Crystal record: AlNiP (P63/mmc)

AlNiP was built from MgNiP (P63/mmc) by replacing Mg by Al.

How was it computed?
Structure relaxed by r2SCAN in the program VASP. Relaxed separately: PBEsol (VASP) and the machine-learned potential SevenNet-l3i5.

Computing times, on virtual CPUs of a shared Intel Xeon server
Method | k-points | One run
r2SCAN (VASP) | 11×11×5 | not given
r2SCAN (GPAW) | 11×11×5 | 3.2 min on 6 CPUs
PBEsol (VASP) | 11×11×5 | not given
SCAN (GPAW) | 11×11×5 | 7.3 min on 2 CPUs
MS-B86bl (VASP) | 11×11×5 | not given
SevenNet-l3i5 | n/a | under 1 s on 1 CPU
PBEsol+DMFT (w2dynamics) | 16×16×8 | not given
One run is the wall time to compute the 6-atom cell from scratch, at fixed geometry with those k-points, plus any analysis of its bands, orbitals and charges, which differs between methods. DMFT's k-points and times are for primitive cells, which can have fewer atoms, and one run covers its bands and all the iterations of its loop.

A machine-learned potential finds that this structure, once disturbed, distorts and gains at least 89 meV per atom. The properties listed below are for a state with no moment on Ni. The formation energy's elemental references include orthorhombic P. The density of states is a broadened average over interpolated bands, and can be 20% or more from the value at the Fermi level itself.

Where are the atoms?
data_AlNiP
_symmetry_space_group_name_H-M 'P63/mmc'
_symmetry_Int_Tables_number 194
_cell_length_a 3.674
_cell_length_b 3.674
_cell_length_c 6.939
_cell_angle_alpha 90
_cell_angle_beta 90
_cell_angle_gamma 120
loop_
_atom_site_label
_atom_site_fract_x
_atom_site_fract_y
_atom_site_fract_z
Al1 0 0 0
P1 0.6667 0.3333 0.25
Ni1 0.3333 0.6667 0.25

What is known of its stability?
At 0 K, PBEsol finds it unstable, with imaginary vibration at the zone centre (down to 86i cm⁻¹).

What does the calculation predict?
Property | r2SCAN | PBEsol | SevenNet-l3i5
Formation energy (eV/atom) | −0.274 | −0.345 | −0.403
Volume per atom (Å³) | 13.52 | 13.47 | 13.34
Density of states at E_F (states/eV per atom) | 0.42 | 0.47 | n/a
Highest phonon at Γ (cm⁻¹) | n/a | 432 | 457

It has no band gap in r2SCAN, and the states at the Fermi level are mainly Ni d. Dynamical mean-field theory (PBEsol+DMFT in w2dynamics; U = 8.5 eV and J = 0.93 eV on Ni d; a static U of 2 eV on P p) describes the paramagnet at 600 K. Such results depend on U and J, and some true Mott insulators stay metals. The paramagnet is a Fermi liquid. It has a mass enhancement of 1.1 and no large unscreened d moment.